Relaxed structures: Pd4NiCuSn2

In Pd4NiCuSn2, one Ni atom in 4 was replaced by Zn or Ag. All runs used one cell of 32 atoms, in which the atoms and the lattice relaxed.

Pd4NiCuSn2 (Pmmm), relaxed in r2SCAN+rVV10:
{"group": "Pmmm", "cell": {"a": 3.875, "b": 4.008, "c": 7.679}, "sites": [["Cu", "1g", 0, 0.5, 0.5], ["Ni", "1d", 0.5, 0, 0.5], ["Pd", "1b", 0.5, 0, 0], ["Pd", "1e", 0, 0.5, 0], ["Pd", "2t", 0.5, 0.5, 0.2695], ["Sn", "2q", 0, 0, 0.2568]]}

Zn substituting for Ni in Pd4NiCuSn2 (Pmmm), 1 in 4, relaxed in r2SCAN:
{"group": "Fmmm", "cell": {"a": 8.011, "b": 15.398, "c": 15.86}, "sites": [["Cu", "16n", 0.2498, 0, 0.1285], ["Ni", "4b", 0, 0, 0.5], ["Ni", "8i", 0, 0, 0.2489], ["Pd", "8c", 0, 0.25, 0.25], ["Pd", "8h", 0, 0.2473, 0.5], ["Pd", "16j", 0.25, 0.25, 0.1237], ["Pd", "16k", 0.25, 0.1159, 0.25], ["Pd", "16o", 0.241, 0.112, 0], ["Sn", "16m", 0, 0.1211, 0.3759], ["Sn", "16m", 0, 0.1264, 0.1298], ["Zn", "4a", 0, 0, 0]]}

Zn substituting for Ni in Pd4NiCuSn2 (Pmmm), 1 in 4, relaxed in PBEsol:
{"group": "Fmmm", "cell": {"a": 7.958, "b": 15.308, "c": 15.759}, "sites": [["Cu", "16n", 0.2498, 0, 0.3716], ["Ni", "4a", 0, 0, 0], ["Ni", "8i", 0, 0, 0.251], ["Pd", "8c", 0, 0.25, 0.25], ["Pd", "8h", 0, 0.2478, 0], ["Pd", "16j", 0.25, 0.25, 0.1238], ["Pd", "16k", 0.25, 0.1165, 0.25], ["Pd", "16o", 0.2418, 0.1128, 0.5], ["Sn", "16m", 0, 0.1212, 0.1241], ["Sn", "16m", 0, 0.1262, 0.3704], ["Zn", "4b", 0, 0, 0.5]]}

Zn substituting for Ni in Pd4NiCuSn2 (Pmmm), 1 in 4, relaxed in r2SCAN+rVV10:
{"group": "Fmmm", "cell": {"a": 7.973, "b": 15.336, "c": 15.783}, "sites": [["Cu", "16n", 0.2496, 0, 0.1284], ["Ni", "4b", 0, 0, 0.5], ["Ni", "8i", 0, 0, 0.249], ["Pd", "8c", 0, 0.25, 0.25], ["Pd", "8h", 0, 0.2474, 0.5], ["Pd", "16j", 0.25, 0.25, 0.1238], ["Pd", "16k", 0.25, 0.1161, 0.25], ["Pd", "16o", 0.2414, 0.1123, 0], ["Sn", "16m", 0, 0.1209, 0.3759], ["Sn", "16m", 0, 0.1262, 0.1297], ["Zn", "4a", 0, 0, 0]]}

Zn substituting for Ni in Pd4NiCuSn2 (Pmmm), 1 in 4, relaxed in HSE06:
{"group": "Fmmm", "cell": {"a": 8.026, "b": 15.408, "c": 15.861}, "sites": [["Cu", "16n", 0.2489, 0, 0.3714], ["Ni", "4a", 0, 0, 0], ["Ni", "8i", 0, 0, 0.2501], ["Pd", "8c", 0, 0.25, 0.25], ["Pd", "8h", 0, 0.2467, 0], ["Pd", "16j", 0.25, 0.25, 0.1237], ["Pd", "16k", 0.25, 0.1166, 0.25], ["Pd", "16o", 0.2398, 0.1125, 0.5], ["Sn", "16m", 0, 0.1216, 0.124], ["Sn", "16m", 0, 0.1276, 0.3695], ["Zn", "4b", 0, 0, 0.5]]}

Ag substituting for Ni in Pd4NiCuSn2 (Pmmm), 1 in 4, relaxed in r2SCAN:
{"group": "Fmmm", "cell": {"a": 8.043, "b": 15.549, "c": 15.731}, "sites": [["Ag", "4a", 0, 0, 0], ["Cu", "16n", 0.2465, 0, 0.3737], ["Ni", "4b", 0, 0, 0.5], ["Ni", "8i", 0, 0, 0.2485], ["Pd", "8c", 0, 0.25, 0.25], ["Pd", "8h", 0, 0.2473, 0], ["Pd", "16j", 0.25, 0.25, 0.1254], ["Pd", "16k", 0.25, 0.1148, 0.25], ["Pd", "16o", 0.2446, 0.1176, 0.5], ["Sn", "16m", 0, 0.1218, 0.3752], ["Sn", "16m", 0, 0.1261, 0.1293]]}

Ag substituting for Ni in Pd4NiCuSn2 (Pmmm), 1 in 4, relaxed in PBEsol:
{"group": "Fmmm", "cell": {"a": 7.981, "b": 15.468, "c": 15.629}, "sites": [["Ag", "4a", 0, 0, 0], ["Cu", "16n", 0.2468, 0, 0.3737], ["Ni", "4b", 0, 0, 0.5], ["Ni", "8i", 0, 0, 0.2487], ["Pd", "8c", 0, 0.25, 0.25], ["Pd", "8h", 0, 0.2478, 0], ["Pd", "16j", 0.25, 0.25, 0.1254], ["Pd", "16k", 0.25, 0.1155, 0.25], ["Pd", "16o", 0.2452, 0.1181, 0.5], ["Sn", "16m", 0, 0.1219, 0.3751], ["Sn", "16m", 0, 0.1258, 0.1289]]}

Ag substituting for Ni in Pd4NiCuSn2 (Pmmm), 1 in 4, relaxed in r2SCAN+rVV10:
{"group": "Fmmm", "cell": {"a": 8.003, "b": 15.493, "c": 15.653}, "sites": [["Ag", "4b", 0, 0, 0.5], ["Cu", "16n", 0.2468, 0, 0.1263], ["Ni", "4a", 0, 0, 0], ["Ni", "8i", 0, 0, 0.2515], ["Pd", "8c", 0, 0.25, 0.25], ["Pd", "8h", 0, 0.2475, 0.5], ["Pd", "16j", 0.25, 0.25, 0.1254], ["Pd", "16k", 0.25, 0.115, 0.25], ["Pd", "16o", 0.2449, 0.1177, 0], ["Sn", "16m", 0, 0.1217, 0.1249], ["Sn", "16m", 0, 0.1259, 0.3709]]}

Ag substituting for Ni in Pd4NiCuSn2 (Pmmm), 1 in 4, relaxed in HSE06:
{"group": "Fmmm", "cell": {"a": 8.071, "b": 15.594, "c": 15.665}, "sites": [["Ag", "4a", 0, 0, 0], ["Cu", "16n", 0.2472, 0, 0.3737], ["Ni", "4b", 0, 0, 0.5], ["Ni", "8i", 0, 0, 0.249], ["Pd", "8c", 0, 0.25, 0.25], ["Pd", "8h", 0, 0.2475, 0], ["Pd", "16j", 0.25, 0.25, 0.1254], ["Pd", "16k", 0.25, 0.1156, 0.25], ["Pd", "16o", 0.2452, 0.118, 0.5], ["Sn", "16m", 0, 0.1225, 0.3754], ["Sn", "16m", 0, 0.1271, 0.1297]]}
